Relaxed structures from a DFT study of Sb on Zr's site in Pb2ZrTiO6 (R3m)

They can include metastable forms and reference structures, such as a clean host or a free molecule. Learned potentials proposed many of the starting structures, and made any amorphous part.

A periodic cell (O36Pb12SbTi6Zr5, charge +1), relaxed in r2SCAN:
60
Lattice="5.7339 -6.621 -4.7477 -2.867 8.2762 -4.7477 5.7339 6.621 4.7477" pbc="T T T"
O 4.282 2.482 -7.719
Ti 2.831 1.626 -6.232
O 5.745 -1.674 -5.299
O 4.305 0.835 -5.32
O 2.874 3.304 -5.323
O 1.422 5.822 -5.28
O 4.315 5.758 -5.318
O 7.144 5.759 -5.301
Pb 2.883 -1.63 -4.772
Pb 0.018 3.318 -4.767
Pb 5.727 3.314 -4.824
Zr 5.748 -0.005 -3.867
Zr 2.864 4.971 -3.874
Zr 8.607 4.974 -3.874
O 1.433 9.091 -2.968
O 7.253 -0.914 -2.857
O 4.201 -0.84 -2.855
O 5.726 1.753 -2.854
O 1.36 4.059 -2.858
O 4.377 4.083 -2.851
O 2.868 6.738 -2.862
O 8.613 6.732 -2.867
O 7.084 4.08 -2.824
O 7.255 9.041 -2.85
O 4.193 9.074 -2.848
Pb 2.878 1.657 -2.52
Pb 5.839 -3.347 -2.449
Pb 8.603 1.723 -2.426
Pb 5.721 6.593 -2.441
Pb 0.015 6.716 -2.447
Ti 2.877 -1.686 -1.502
Ti 8.6 -1.611 -1.476
Ti -0.014 3.323 -1.505
Ti 5.753 3.319 -1.514
Ti 2.906 8.258 -1.475
O 5.707 4.961 -0.562
O 1.424 7.469 -0.573
O 2.842 9.933 -0.562
O 8.592 -0.021 -0.529
O 2.857 0.074 -0.525
O 4.241 2.444 -0.523
O 1.488 2.453 -0.524
O 7.15 2.476 -0.543
O 10.046 2.472 -0.54
O 7.184 7.438 -0.537
O 4.292 7.462 -0.541
O 4.313 12.425 -0.527
Pb 0.022 0.006 -0.051
Pb 2.852 4.937 -0.054
Pb 5.724 0.015 -0.05
Sb 2.863 1.647 0.747
Zr 8.606 1.668 0.909
Zr 5.724 6.591 0.915
O 2.85 3.307 1.772
O 8.604 3.426 1.922
O 4.207 5.691 1.901
O 7.251 5.75 1.905
O 5.734 8.355 1.898
O 4.369 10.668 1.916
Pb 5.672 3.276 2.313

A periodic cell (O36Pb12SbTi6Zr5, charge -1), relaxed in r2SCAN:
60
Lattice="5.7339 -6.621 -4.7477 -2.867 8.2762 -4.7477 5.7339 6.621 4.7477" pbc="T T T"
O 4.307 2.377 -7.686
Ti 2.828 1.639 -6.254
O 3.012 3.35 -5.356
O 4.363 0.845 -5.346
O 4.157 5.987 -5.309
O 5.825 -1.71 -5.238
O 7.055 5.736 -5.229
O 1.331 5.761 -5.21
Pb 5.777 3.337 -4.838
Zr 5.66 -0.003 -3.894
Zr 2.853 4.94 -3.914
Zr 8.619 5.016 -3.888
O 5.835 1.78 -2.952
O 4.57 4.255 -3.024
O 7.247 -0.743 -2.858
O 7.223 4.027 -2.872
O 4.217 9.06 -2.86
O 4.203 -0.914 -2.815
O 1.479 3.964 -2.807
O 3.025 6.65 -2.839
O 8.653 6.724 -2.822
O 7.31 9.105 -2.829
O 8.262 -3.173 -2.719
O 1.463 8.767 -2.72
Pb 5.844 -3.316 -2.484
Pb 8.406 1.625 -2.515
Pb 5.572 6.547 -2.534
Pb -0.019 6.8 -2.495
Pb 2.723 1.699 -2.436
Ti 5.768 3.34 -1.576
Ti 2.911 -1.664 -1.524
Ti 8.625 -1.669 -1.512
Ti -0.065 3.329 -1.501
Ti 2.861 8.294 -1.503
O 4.259 2.636 -0.911
O 2.715 -0.067 -0.591
O 1.317 2.342 -0.564
O 5.862 5.008 -0.615
O 4.335 7.382 -0.568
O 4.226 12.397 -0.622
O 8.515 0.02 -0.539
O 7.145 2.48 -0.541
O 9.995 2.538 -0.54
O 1.533 7.325 -0.494
O 7.243 7.514 -0.468
O 2.933 9.896 -0.528
Pb 5.875 -0.082 -0.061
Pb 0.187 0.093 -0.117
Pb 8.454 4.911 -0.099
Pb 2.695 5.1 -0.098
Pb 5.691 9.9 -0.022
Zr 8.659 1.611 0.854
Sb 2.952 1.715 0.909
Zr 5.674 6.608 0.857
O 7.185 5.669 1.847
O 8.457 3.375 1.876
O 4.213 5.658 1.905
O 5.708 8.346 1.88
O 4.469 10.756 1.857
Pb 5.964 3.366 2.236

A periodic cell (O36Pb12SbTi6Zr5, atomic moments summing to 0.9 μB), relaxed in r2SCAN:
60
Lattice="5.7339 -6.621 -4.7477 -2.867 8.2762 -4.7477 5.7339 6.621 4.7477" pbc="T T T"
O 4.329 2.381 -7.695
Ti 2.816 1.628 -6.251
O 5.834 -1.702 -5.253
O 4.335 0.828 -5.335
O 2.985 3.318 -5.335
O 7.099 5.739 -5.261
O 4.245 5.863 -5.333
O 1.364 5.774 -5.238
Pb 5.718 3.32 -4.814
Zr 5.667 -0.001 -3.889
Zr 2.85 4.945 -3.909
Zr 8.6 4.997 -3.875
O 7.249 -0.792 -2.878
O 5.784 1.763 -2.895
O 4.484 4.183 -2.918
O 2.994 6.688 -2.876
O 1.486 8.922 -2.89
O 4.233 9.063 -2.871
O 4.196 -0.918 -2.841
O 1.448 3.978 -2.832
O 7.17 4.023 -2.845
O 8.644 6.725 -2.845
O 7.316 9.095 -2.841
Pb 5.903 -3.332 -2.487
Pb 2.682 1.688 -2.498
Pb 8.434 1.657 -2.481
Pb 5.561 6.541 -2.5
Pb -0.037 6.823 -2.505
Ti 2.92 -1.655 -1.51
Ti 8.646 -1.656 -1.504
Ti -0.065 3.345 -1.514
Ti 5.734 3.313 -1.521
Ti 2.864 8.304 -1.51
O 4.254 2.521 -0.659
O 2.794 0.002 -0.562
O 1.39 2.363 -0.553
O 5.814 4.974 -0.579
O 1.465 7.434 -0.555
O 4.303 7.423 -0.572
O 2.932 9.926 -0.562
O 4.256 12.439 -0.577
O 8.548 -0.005 -0.543
O 7.139 2.461 -0.542
O 10.012 2.523 -0.549
O 7.218 7.491 -0.488
Pb 0.136 0.044 -0.1
Pb 5.857 -0.043 -0.069
Pb 2.719 5.029 -0.083
Pb 8.487 4.955 -0.071
Pb 5.694 9.927 -0.036
Sb 2.925 1.681 0.79
Zr 8.665 1.634 0.868
Zr 5.666 6.606 0.863
O 2.649 3.409 1.861
O 8.467 3.399 1.89
O 4.208 5.675 1.904
O 7.209 5.736 1.87
O 5.757 8.349 1.881
O 4.443 10.725 1.874
Pb 5.931 3.354 2.28

A periodic cell (O78Pb26SbTi13Zr12, charge +1), relaxed in r2SCAN:
130
Lattice="11.4679 -3.3105 4.7477 8.6009 1.6552 -9.4954 2.867 8.2762 9.4954" pbc="T T T"
O 9.959 2.425 -7.641
Ti 8.606 1.661 -6.276
O 7.167 0.824 -5.348
O 10.038 0.822 -5.341
O 12.917 0.837 -5.325
O 8.6 3.305 -5.341
Pb 11.443 3.314 -4.805
Zr 11.474 -0.01 -3.874
Zr 17.209 0.017 -3.912
Zr 8.598 4.97 -3.882
O 12.997 -0.887 -2.888
O 15.695 -0.875 -2.901
O 18.719 -0.887 -2.905
O 11.443 1.749 -2.887
O 5.739 1.753 -2.886
O 17.193 1.758 -2.888
O 7.085 4.069 -2.89
O 10.111 4.067 -2.893
O 12.811 4.07 -2.878
Pb 8.612 1.657 -2.55
Pb 11.455 6.656 -2.454
Pb 14.378 1.648 -2.446
Ti 14.339 -1.654 -1.513
Ti 5.714 3.326 -1.535
Ti 11.499 3.318 -1.542
Ti 17.205 3.314 -1.527
O 2.853 0.005 -0.594
O 14.356 -0.003 -0.581
O 8.601 0.068 -0.577
O 7.225 2.446 -0.577
O 9.976 2.448 -0.58
O 4.316 2.467 -0.592
O 12.884 2.47 -0.583
O 15.76 2.482 -0.588
O 18.633 2.478 -0.59
O 11.451 4.948 -0.593
O 17.203 4.977 -0.594
O 12.894 7.44 -0.593
O 10.042 7.458 -0.59
Pb 5.757 -0.001 -0.073
Pb 11.465 0.013 -0.072
Pb 17.213 0.008 -0.063
Pb 8.601 4.954 -0.072
Pb 14.355 4.973 -0.042
Sb 8.603 1.655 0.706
Zr 2.888 1.649 0.876
Zr 14.335 1.656 0.872
Zr 11.457 6.602 0.86
O 7.161 0.823 1.734
O 10.048 0.821 1.73
O 8.599 3.319 1.734
O 11.456 -1.532 1.851
O 4.422 0.789 1.855
O 12.788 0.796 1.851
O 15.855 0.768 1.886
O 2.862 3.411 1.854
O 14.346 3.414 1.856
O 20.075 3.408 1.857
O 7.26 5.705 1.855
O 9.941 5.707 1.854
O 18.716 5.728 1.852
O 12.999 5.762 1.858
O 15.693 5.753 1.862
O 11.476 8.362 1.854
Pb 14.362 -1.695 2.292
Pb 8.604 -1.571 2.263
Pb 5.81 3.271 2.27
Pb 11.406 3.27 2.27
Pb 17.211 3.357 2.298
Pb 14.287 8.229 2.287
Pb 8.601 8.343 2.279
Ti 5.697 -0.023 3.239
Ti 11.512 -0.018 3.24
Ti 8.6 5.011 3.24
Ti 14.324 4.953 3.237
Ti 20.072 4.987 3.232
O 7.183 -0.802 4.132
O 10.028 -0.803 4.13
O 5.755 1.656 4.136
O 11.446 1.659 4.137
O 7.177 4.114 4.139
O 10.021 4.118 4.136
O 12.897 -0.814 4.168
O 17.222 1.639 4.164
O 4.294 4.138 4.164
O 12.897 4.144 4.163
O 15.772 4.128 4.161
O 18.63 4.148 4.159
O 8.605 6.602 4.171
O 14.328 6.625 4.158
O 20.07 6.626 4.157
Pb 8.596 1.666 4.654
Pb 14.328 1.676 4.712
Pb 5.707 6.622 4.702
Pb 11.483 6.639 4.69
Pb 17.219 6.595 4.703
Zr 5.732 3.305 5.594
Zr 11.456 3.313 5.596
Zr 17.216 3.299 5.614
Zr 8.602 8.283 5.614
O 7.248 2.439 6.605
O 9.943 2.437 6.605
O 12.97 2.43 6.594
O 15.669 2.453 6.603
O 5.743 5.063 6.593
O 11.46 5.078 6.619
O 17.219 5.057 6.606
O 4.375 7.4 6.603
O 7.067 7.418 6.602
O 10.132 7.422 6.605
O 12.806 7.416 6.604
Pb 11.474 0.02 7.043
Pb 8.57 4.942 7.047
Pb 14.365 4.935 7.045
Ti 14.344 1.645 7.978
Ti 5.73 6.62 7.982
Ti 11.466 6.594 7.954
O 12.898 0.819 8.904
O 14.329 3.317 8.902
O 7.16 5.792 8.906
O 10.035 5.821 8.905
O 12.899 5.816 8.903
O 15.781 5.782 8.907
O 18.654 5.796 8.899
Pb 11.473 3.295 9.447
Zr 8.608 4.978 10.362
Zr 14.325 4.98 10.356
O 12.819 4.081 11.348
O 8.632 6.745 11.348
Pb 14.336 4.941 14.192

A periodic cell (O78Pb26SbTi13Zr12, charge -1), relaxed in r2SCAN:
130
Lattice="11.4679 -3.3105 4.7477 8.6009 1.6552 -9.4954 2.867 8.2762 9.4954" pbc="T T T"
O 9.986 2.371 -7.646
Ti 8.585 1.65 -6.239
O 10.057 0.797 -5.35
O 12.945 0.834 -5.313
O 15.827 0.844 -5.319
O 7.181 0.871 -5.269
O 8.672 3.318 -5.329
Pb 11.495 3.359 -4.82
Zr 11.448 0.023 -3.867
Zr 8.61 4.965 -3.893
Zr 17.213 -0.013 -3.844
O 10.28 4.286 -2.991
O 15.682 -0.878 -2.856
O 12.996 -0.816 -2.869
O 5.682 1.758 -2.875
O 11.483 1.791 -2.936
O 17.206 1.759 -2.877
O 7.146 4.04 -2.858
O 12.924 4.009 -2.918
O 18.739 -0.871 -2.829
Pb 11.413 6.591 -2.463
Pb 8.563 1.673 -2.373
Pb 14.272 1.676 -2.447
Ti 11.528 3.36 -1.557
Ti 14.324 -1.648 -1.493
Ti 5.705 3.321 -1.488
Ti 17.196 3.312 -1.481
O 10.007 2.706 -0.834
O 2.923 0.011 -0.586
O 8.531 -0.037 -0.625
O 7.074 2.408 -0.584
O 12.905 2.455 -0.584
O 15.746 2.507 -0.581
O 18.613 2.45 -0.556
O 11.609 5.023 -0.614
O 17.234 4.951 -0.552
O 10.003 7.378 -0.573
O 14.328 -0.008 -0.542
O 4.277 2.534 -0.546
O 12.913 7.514 -0.51
Pb 5.836 0.05 -0.063
Pb 14.323 4.992 -0.057
Pb 11.484 -0.086 0.029
Pb 17.209 -0.011 -0.006
Pb 8.562 4.988 -0.028
Zr 14.336 1.65 0.869
Zr 2.904 1.652 0.881
Zr 11.459 6.638 0.865
Sb 8.663 1.688 0.971
O 7.123 0.739 1.844
O 11.626 -1.611 1.886
O 4.428 0.785 1.891
O 12.796 0.811 1.89
O 15.893 0.84 1.868
O 2.812 3.41 1.88
O 14.242 3.414 1.857
O 20.059 3.405 1.855
O 9.995 5.629 1.859
O 15.694 5.705 1.874
O 18.711 5.716 1.884
O 12.99 5.758 1.869
O 7.308 5.928 1.875
O 11.425 8.353 1.909
O 10.067 0.459 2.013
O 8.275 3.503 1.978
Pb 14.269 -1.722 2.315
Pb 8.619 -1.574 2.314
Pb 5.808 3.335 2.293
Pb 17.248 3.34 2.303
Pb 11.651 3.384 2.295
Pb 8.553 8.257 2.304
Pb 14.301 8.33 2.301
Ti 5.747 0.005 3.248
Ti 14.372 5.001 3.235
Ti 11.478 -0.007 3.293
Ti 8.629 4.972 3.259
Ti 20.064 4.992 3.256
O 5.841 1.684 4.147
O 12.873 4.162 4.135
O 8.657 6.674 4.15
O 12.933 -0.879 4.191
O 11.498 1.637 4.203
O 17.259 1.659 4.2
O 4.238 4.115 4.228
O 10.002 4.123 4.208
O 15.749 4.106 4.163
O 18.614 4.134 4.15
O 7.091 4.321 4.22
O 14.371 6.622 4.179
O 20.062 6.581 4.234
O 10.118 -0.939 4.264
Pb 11.484 -3.254 4.718
Pb 14.343 1.635 4.719
Pb 5.791 6.585 4.709
Pb 11.454 6.634 4.723
Pb 17.196 6.676 4.728
Pb 8.605 1.625 4.761
Zr 5.77 3.336 5.612
Zr 11.469 3.31 5.622
Zr 17.191 3.335 5.622
Zr 8.601 8.278 5.629
O 15.726 2.391 6.641
O 7.318 2.478 6.601
O 13.045 2.494 6.581
O 11.494 5.058 6.621
O 17.149 5.099 6.603
O 7.112 7.332 6.604
O 4.426 7.41 6.636
O 10.101 7.358 6.614
O 12.826 7.389 6.628
O 10.008 2.395 6.655
O 5.691 5.048 6.673
Pb 11.476 0.021 7.046
Pb 8.592 4.99 7.073
Pb 14.311 4.968 7.067
Ti 14.344 1.659 7.989
Ti 5.724 6.605 8.012
Ti 11.475 6.601 7.998
O 12.841 0.908 8.866
O 14.347 3.326 8.914
O 7.169 5.755 8.934
O 10.033 5.764 8.932
O 15.742 5.823 8.916
O 18.619 5.77 8.912
O 12.917 5.81 8.957
Pb 11.445 3.303 9.464
Zr 14.349 4.918 10.384
Zr 8.608 4.988 10.383
O 12.821 4.079 11.395
O 8.639 6.719 11.391

A periodic cell (O78Pb26SbTi13Zr12, atomic moments summing to 0.9 μB), relaxed in r2SCAN:
130
Lattice="11.4679 -3.3105 4.7477 8.6009 1.6552 -9.4954 2.867 8.2762 9.4954" pbc="T T T"
O 9.96 2.413 -7.645
Ti 8.598 1.657 -6.272
O 7.161 0.843 -5.339
O 10.033 0.814 -5.345
O 12.903 0.837 -5.338
O 15.78 0.835 -5.347
O 8.621 3.313 -5.345
Pb 11.459 3.323 -4.799
Zr 11.459 0.005 -3.88
Zr 17.203 0.006 -3.889
Zr 8.596 4.965 -3.89
O 12.995 -0.855 -2.892
O 15.686 -0.877 -2.889
O 18.728 -0.868 -2.892
O 5.725 1.75 -2.897
O 11.466 1.762 -2.902
O 17.201 1.761 -2.893
O 7.109 4.05 -2.881
O 10.156 4.128 -2.913
O 12.84 4.06 -2.892
Pb 8.547 1.665 -2.482
Pb 14.316 1.659 -2.453
Pb 11.42 6.6 -2.457
Ti 14.331 -1.655 -1.517
Ti 5.702 3.325 -1.521
Ti 11.483 3.315 -1.526
Ti 17.197 3.309 -1.519
O 2.857 0.005 -0.595
O 8.577 0.018 -0.614
O 14.336 -0.003 -0.58
O 7.146 2.419 -0.605
O 4.283 2.488 -0.591
O 9.996 2.502 -0.641
O 12.895 2.464 -0.586
O 15.753 2.493 -0.594
O 18.625 2.472 -0.583
O 11.488 4.971 -0.597
O 17.202 4.967 -0.592
O 10.025 7.431 -0.59
O 12.895 7.455 -0.577
Pb 5.767 0.012 -0.074
Pb 8.578 4.99 -0.058
Pb 14.335 4.978 -0.058
Pb 11.491 -0.02 -0.05
Pb 17.208 -0.013 -0.048
Sb 8.609 1.663 0.804
Zr 2.882 1.656 0.867
Zr 14.342 1.654 0.861
Zr 11.459 6.621 0.856
O 7.117 0.746 1.802
O 10.083 0.712 1.823
O 8.481 3.405 1.829
O 9.949 5.705 1.848
O 11.506 -1.563 1.859
O 4.405 0.782 1.856
O 12.805 0.793 1.857
O 15.874 0.791 1.86
O 2.836 3.414 1.856
O 14.3 3.41 1.854
O 20.071 3.402 1.855
O 12.98 5.745 1.858
O 15.678 5.733 1.853
O 18.703 5.712 1.858
O 7.258 5.782 1.859
O 11.45 8.371 1.859
Pb 14.305 -1.69 2.296
Pb 8.602 -1.547 2.274
Pb 5.821 3.316 2.276
Pb 11.544 3.336 2.291
Pb 17.226 3.351 2.297
Pb 8.591 8.29 2.288
Pb 14.322 8.281 2.293
Ti 5.718 -0.001 3.231
Ti 11.479 0.004 3.241
Ti 8.617 4.976 3.235
Ti 14.344 4.978 3.226
Ti 20.069 4.994 3.234
O 5.772 1.667 4.137
O 12.889 4.144 4.145
O 15.768 4.131 4.148
O 8.621 6.63 4.15
O 10.034 -0.831 4.155
O 12.898 -0.834 4.164
O 17.228 1.649 4.172
O 11.474 1.66 4.154
O 4.284 4.139 4.175
O 10.026 4.126 4.153
O 18.627 4.139 4.154
O 7.151 4.168 4.158
O 14.345 6.625 4.157
O 20.067 6.614 4.177
Pb 8.596 1.656 4.698
Pb 14.325 1.657 4.706
Pb 5.726 6.607 4.7
Pb 11.463 6.635 4.699
Pb 17.205 6.638 4.703
Zr 5.734 3.314 5.6
Zr 11.461 3.315 5.607
Zr 17.198 3.318 5.609
Zr 8.59 8.272 5.607
O 7.266 2.446 6.596
O 9.958 2.429 6.611
O 15.68 2.435 6.605
O 12.99 2.45 6.594
O 5.733 5.062 6.609
O 11.46 5.073 6.605
O 17.184 5.077 6.6
O 4.391 7.402 6.602
O 7.079 7.391 6.604
O 10.123 7.41 6.597
O 12.819 7.39 6.608
Pb 11.475 0.011 7.039
Pb 14.341 4.957 7.049
Pb 8.58 4.96 7.052
Ti 14.342 1.65 7.975
Ti 5.721 6.615 7.983
Ti 11.469 6.606 7.972
O 12.884 0.845 8.894
O 14.339 3.319 8.9
O 7.155 5.777 8.909
O 10.021 5.797 8.908
O 12.898 5.798 8.917
O 15.757 5.802 8.902
O 18.635 5.789 8.897
Pb 11.46 3.298 9.448
Zr 8.603 4.976 10.359
Zr 14.326 4.958 10.359
O 12.812 4.076 11.357
O 8.6 6.718 11.363
Pb 14.343 4.973 14.195

A periodic cell (O36Pb12SbTi6Zr5, charge -1), relaxed in r2SCAN:
60
Lattice="5.7339 -6.621 -4.7477 -2.867 8.2762 -4.7477 5.7339 6.621 4.7477" pbc="T T T"
O 4.175 2.328 -7.564
Ti 2.879 1.663 -6.218
O 5.742 -1.642 -5.301
O 4.289 0.808 -5.275
O 2.865 3.32 -5.302
O 1.438 5.772 -5.302
O 4.28 5.828 -5.28
O 7.176 5.812 -5.279
Pb 0.006 3.326 -4.769
Pb 5.737 3.297 -4.728
Zr 5.726 -0.009 -3.859
Zr 2.874 4.959 -3.847
Zr 8.599 4.978 -3.85
O 4.236 -0.948 -2.867
O 5.766 1.751 -2.895
O 1.335 4.108 -2.869
O 4.401 4.076 -2.883
O 7.092 4.064 -2.877
O 7.252 -0.83 -2.831
O 2.907 6.69 -2.839
O 8.554 6.7 -2.832
O 1.562 8.935 -2.812
O 4.239 9.028 -2.839
O 7.239 9.045 -2.845
Pb 5.716 -3.263 -2.397
Pb 8.591 1.608 -2.426
Pb 2.873 1.687 -2.361
Pb 0.027 6.634 -2.412
Pb 5.728 6.679 -2.414
Ti 2.873 -1.673 -1.504
Ti 8.605 -1.672 -1.469
Ti -0.035 3.326 -1.504
Ti 5.766 3.332 -1.495
Ti 2.865 8.291 -1.475
O 1.366 2.459 -0.655
O 4.361 2.463 -0.661
O 2.867 -0.044 -0.639
O 4.288 12.399 -0.555
O 8.598 0.027 -0.546
O 7.172 2.484 -0.538
O 10.02 2.5 -0.537
O 5.737 4.969 -0.549
O 1.452 7.411 -0.531
O 4.3 7.411 -0.546
O 7.156 7.443 -0.543
O 2.873 9.933 -0.549
Pb 0.015 0.022 -0.005
Pb 5.729 0.003 -0.01
Pb 2.877 5.011 -0.006
Pb 8.589 4.976 -0.042
Sb 2.872 1.667 0.949
Zr 8.605 1.651 0.874
Zr 5.741 6.638 0.878
O 8.575 3.393 1.892
O 7.232 5.694 1.875
O 4.215 5.785 1.908
O 5.695 8.392 1.859
O 4.384 10.726 1.882
O 2.844 3.516 1.952
Pb 5.781 3.369 2.343

A periodic cell (O36Pb12SbTi6Zr5, charge -1), relaxed in r2SCAN:
60
Lattice="5.7339 -6.621 -4.7477 -2.867 8.2762 -4.7477 5.7339 6.621 4.7477" pbc="T T T"
O 3.057 0.108 -7.618
O 4.022 2.627 -7.584
Ti 2.854 1.648 -6.235
O 5.541 -1.661 -5.291
O 4.373 0.976 -5.298
O 2.666 3.3 -5.297
O 4.375 5.666 -5.278
O 1.496 5.925 -5.291
O 7.249 5.962 -5.3
Pb 5.73 3.301 -4.783
Zr 5.724 -0.012 -3.876
Zr 2.856 4.942 -3.869
Zr 8.594 4.991 -3.886
O 3.075 -3.232 -2.885
O 4.117 -0.723 -2.852
O 5.985 1.761 -2.936
O 4.292 3.909 -2.891
O 1.231 4.273 -2.87
O 6.988 4.266 -2.898
O 3.107 6.668 -2.852
O 4.108 9.21 -2.858
O 7.14 -1.016 -2.842
O 1.442 8.724 -2.797
O 7.114 8.892 -2.836
Pb 5.682 -3.329 -2.461
Pb 8.608 1.626 -2.479
Pb 0.008 6.59 -2.461
Pb 5.683 6.625 -2.474
Pb 2.884 1.658 -2.39
Ti 2.862 -1.687 -1.525
Ti 8.573 -1.673 -1.488
Ti -0.036 3.317 -1.51
Ti 5.772 3.325 -1.525
Ti 2.844 8.28 -1.492
O 4.509 2.26 -0.706
O 2.587 -0.094 -0.629
O 8.41 0.016 -0.556
O 1.456 2.644 -0.64
O 7.274 2.666 -0.557
O 5.546 4.957 -0.566
O 4.387 7.561 -0.563
O 4.369 12.208 -0.593
O 10.116 2.334 -0.544
O 1.552 7.231 -0.529
O 7.257 7.287 -0.547
O 2.681 9.897 -0.534
Pb 0.004 0.036 -0.062
Pb 5.707 -0.015 -0.052
Pb 2.867 5.003 -0.05
Pb 8.58 4.952 -0.081
Pb 5.712 9.934 -0.061
Zr 8.582 1.633 0.857
Sb 2.85 1.659 0.948
Zr 5.728 6.627 0.858
O 7.12 5.515 1.847
O 3.062 3.491 1.949
O 4.114 5.939 1.88
O 5.87 8.378 1.859
O 4.268 10.571 1.876
Pb 5.737 3.373 2.275

A periodic cell (O78Pb26SbTi13Zr12, charge -1), relaxed in r2SCAN:
130
Lattice="11.4679 -3.3105 4.7477 8.6009 1.6552 -9.4954 2.867 8.2762 9.4954" pbc="T T T"
O 9.87 2.555 -7.626
Ti 8.596 1.658 -6.235
O 7.226 0.733 -5.307
O 12.969 0.682 -5.326
O 10.104 0.939 -5.324
O 8.494 3.322 -5.32
Pb 11.485 3.318 -4.797
Zr 11.454 0.005 -3.868
Zr 8.609 4.965 -3.865
Zr 17.201 -0.016 -3.846
O 12.92 -0.982 -2.878
O 15.613 -0.77 -2.857
O 5.839 1.762 -2.869
O 11.699 1.778 -2.935
O 17.346 1.753 -2.868
O 10.077 4.01 -2.876
O 12.751 4.26 -2.896
O 18.652 -0.995 -2.846
Pb 14.315 1.64 -2.461
Pb 11.488 6.627 -2.441
Pb 8.6 1.665 -2.333
Ti 14.334 -1.654 -1.489
Ti 5.69 3.334 -1.513
Ti 11.52 3.35 -1.525
Ti 17.198 3.315 -1.472
O 8.368 -0.086 -0.674
O 10.239 2.336 -0.7
O 7.194 2.701 -0.666
O 2.761 0.006 -0.565
O 14.2 0.009 -0.575
O 13.037 2.625 -0.602
O 18.715 2.601 -0.581
O 11.384 4.983 -0.55
O 12.957 7.374 -0.565
O 10.078 7.527 -0.556
O 4.353 2.408 -0.531
O 15.864 2.365 -0.544
O 17.077 4.946 -0.535
Pb 5.772 0.026 -0.022
Pb 11.431 0.018 -0.011
Pb 17.195 0.021 -0.039
Pb 8.608 4.954 -0.006
Pb 14.342 4.98 -0.035
Zr 2.873 1.657 0.885
Zr 14.316 1.669 0.869
Zr 11.475 6.639 0.883
Zr 17.21 6.628 0.88
Sb 8.603 1.663 1.008
O 18.44 0.95 1.829
O 11.657 -1.582 1.917
O 4.286 0.645 1.914
O 15.755 0.663 1.857
O 6.933 0.936 1.943
O 12.722 0.92 1.868
O 3.01 3.406 1.895
O 14.462 3.419 1.872
O 20.168 3.415 1.882
O 7.191 5.637 1.871
O 12.922 5.634 1.884
O 18.673 5.665 1.885
O 9.894 5.899 1.899
O 15.624 5.868 1.892
O 11.599 8.388 1.886
O 10.043 0.518 1.972
O 8.783 3.479 1.971
Pb 8.594 -1.691 2.325
Pb 14.298 -1.648 2.308
Pb 5.701 3.334 2.32
Pb 17.216 3.301 2.293
Pb 11.527 3.366 2.321
Pb 8.611 8.253 2.312
Pb 14.347 8.31 2.304
Ti 5.734 0.004 3.282
Ti 11.454 -0.003 3.287
Ti 8.613 4.971 3.285
Ti 14.354 4.985 3.255
Ti 20.077 4.957 3.26
O 10.136 -0.963 4.25
O 7.236 -0.737 4.194
O 12.984 -0.722 4.188
O 5.592 1.643 4.226
O 11.348 1.661 4.193
O 17.043 1.702 4.159
O 12.963 4.034 4.167
O 18.688 4.047 4.183
O 7.225 4.065 4.203
O 4.367 4.242 4.178
O 10.114 4.299 4.228
O 15.819 4.264 4.198
O 14.226 6.621 4.187
O 19.982 6.614 4.196
O 8.464 6.659 4.168
Pb 11.471 -3.286 4.714
Pb 14.354 1.648 4.711
Pb 5.744 6.635 4.709
Pb 11.452 6.612 4.702
Pb 17.183 6.621 4.717
Pb 8.604 1.64 4.764
Zr 5.755 3.328 5.632
Zr 11.482 3.297 5.633
Zr 17.204 3.316 5.626
Zr 8.599 8.291 5.632
O 7.192 2.321 6.643
O 12.938 2.324 6.636
O 15.629 2.536 6.622
O 9.888 2.557 6.629
O 11.648 5.048 6.605
O 5.851 5.07 6.639
O 17.312 5.068 6.635
O 10.024 7.206 6.572
O 4.339 7.292 6.623
O 7.027 7.498 6.628
O 12.761 7.507 6.637
Pb 8.604 4.993 7.049
Pb 11.464 -0.003 7.06
Pb 14.349 4.981 7.052
Ti 14.331 1.668 8.007
Ti 5.742 6.633 8
Ti 11.47 6.574 7.977
O 12.961 0.755 8.936
O 14.243 3.315 8.934
O 10.08 5.628 8.9
O 15.821 5.703 8.936
O 7.222 5.892 8.936
O 18.671 5.892 8.94
O 12.956 5.882 8.959
Pb 11.463 3.311 9.465
Zr 14.339 4.971 10.385
O 12.771 4.181 11.392
O 8.763 6.733 11.361

A periodic cell (O36Pb12SbTi6Zr5, charge +1), relaxed in HSE06:
60
Lattice="5.7339 -6.621 -4.7477 -2.867 8.2762 -4.7477 5.7339 6.621 4.7477" pbc="T T T"
O 4.28 2.475 -7.74
Ti 2.819 1.626 -6.211
O 5.742 -1.684 -5.311
O 4.294 0.839 -5.336
O 2.873 3.298 -5.333
O 1.412 5.823 -5.295
O 4.32 5.766 -5.331
O 7.139 5.766 -5.314
Pb 5.73 3.316 -4.789
Pb 2.885 -1.632 -4.725
Pb 0.014 3.311 -4.727
Zr 5.75 0 -3.854
Zr 2.868 4.973 -3.863
Zr 8.605 4.978 -3.864
O 1.432 9.083 -2.99
O 7.252 -0.912 -2.866
O 4.204 -0.845 -2.869
O 5.727 1.752 -2.866
O 1.358 4.063 -2.872
O 4.379 4.089 -2.865
O 2.871 6.733 -2.871
O 8.602 6.728 -2.872
O 7.253 9.047 -2.859
O 4.197 9.071 -2.859
O 7.087 4.082 -2.84
Pb 2.881 1.653 -2.51
Pb 5.85 -3.346 -2.433
Pb 8.612 1.739 -2.404
Pb 5.725 6.589 -2.418
Pb 0.018 6.731 -2.429
Ti 2.875 -1.699 -1.486
Ti 8.602 -1.596 -1.452
Ti -0.017 3.334 -1.49
Ti 5.76 3.323 -1.503
Ti 2.917 8.254 -1.457
O 2.855 0.069 -0.56
O 4.244 2.446 -0.557
O 1.482 2.452 -0.555
O 7.147 2.486 -0.558
O 10.049 2.48 -0.555
O 5.711 4.95 -0.573
O 1.434 7.468 -0.586
O 2.847 9.922 -0.573
O 8.592 -0.022 -0.535
O 7.183 7.438 -0.545
O 4.287 7.461 -0.546
O 4.316 12.424 -0.543
Pb 0.016 0.01 -0.014
Pb 5.726 0.017 -0.011
Pb 2.857 4.931 -0.009
Sb 2.864 1.645 0.729
Zr 8.607 1.668 0.924
Zr 5.722 6.592 0.931
O 2.852 3.305 1.755
O 8.603 3.418 1.912
O 4.206 5.691 1.893
O 7.246 5.745 1.893
O 5.73 8.354 1.89
O 4.364 10.671 1.902
Pb 5.666 3.272 2.33
